Hexagonal NaBC from first principles

The starting structure is a calculated one from the Alexandria database (agm003036820).

How was it computed?
Quantum ESPRESSO relaxed the cell in PBEsol, with GBRV 1.5 ultrasoft PBEsol pseudopotentials, cutoffs of 45 Ry for the orbitals and 360 Ry for the density, and Gaussian smearing of 0.1 eV. A copy was also relaxed with the hybrid HSE06 (VASP) and the machine-learned potential PET-OMat-S.

Computing times, on virtual CPUs of a shared Intel Xeon server
Method | k-points | One run
PBEsol (Quantum ESPRESSO) | 11×11×6 | 19 s on 1 CPU
r2SCAN (VASP) | 11×11×6 | not given
mBEEF (VASP) | 11×11×6 | not given
MN12-SX (VASP) | 6×6×4 | not given
HSE06 (VASP) | 14×14×8 | not given
RPA@r2SCAN (VASP) | n/a | not given
PET-OMat-S | n/a | under 1 s on 1 CPU
One run is the wall time to compute the 3-atom cell from scratch, at fixed geometry with those k-points, plus any analysis of its bands, orbitals and charges, which differs between methods. HSE06 (VASP) takes its exact exchange from every second k-point along each axis. The RPA's time for a cell covers about twenty starts of its program, on the primitive cell and several k-meshes, which count as one run.

The HSE06 k-mesh misses a band edge, which was reached by a step of 0.25 eV along the PBEsol bands. The formation energy's elemental references include diamond-cubic C.

What does the calculation predict?
Band gap (eV): PBEsol gives 0.45, HSE06 gives 0.98
Formation energy (eV/atom): PBEsol gives −0.024, HSE06 gives −0.054, PET-OMat-S gives −0.060
Volume per atom (Å³): PBEsol gives 9.47, HSE06 gives 9.48, PET-OMat-S gives 9.65
Bulk modulus (GPa): PBEsol gives 140, PET-OMat-S gives 136
Harmonic-mean electron mass (m_e): PBEsol gives 0.327
Harmonic-mean hole mass (m_e): PBEsol gives 0.36

In PBEsol the gap is indirect; the valence edge is mainly C p; the conduction edge is mainly B p.

What is known of its stability?
At 0 K, PBEsol finds no imaginary vibration at the zone centre. The RPA's numerical error is about 5 meV per atom in a crystal with a clear gap and 15 in one without, or at times three times that, so it doesn't resolve smaller differences. In RPA@r2SCAN (VASP), at the PBEsol geometry and so with some strain energy, this crystal's formation energy from the elements is −0.138 eV/atom.

Where are the atoms?
The crystal is hexagonal (P-6m2). Its primitive cell in JSON:
{"lattice_angstrom": [[2.8062, 0.0, 0.0], [-1.4031, 2.4302, 0.0], [0.0, 0.0, 4.1672]], "species": ["B", "C", "Na"], "fractional": [[0.3333, 0.6667, 0.5], [0.6667, 0.3333, 0.5], [0.0, 0.0, 0.0]]}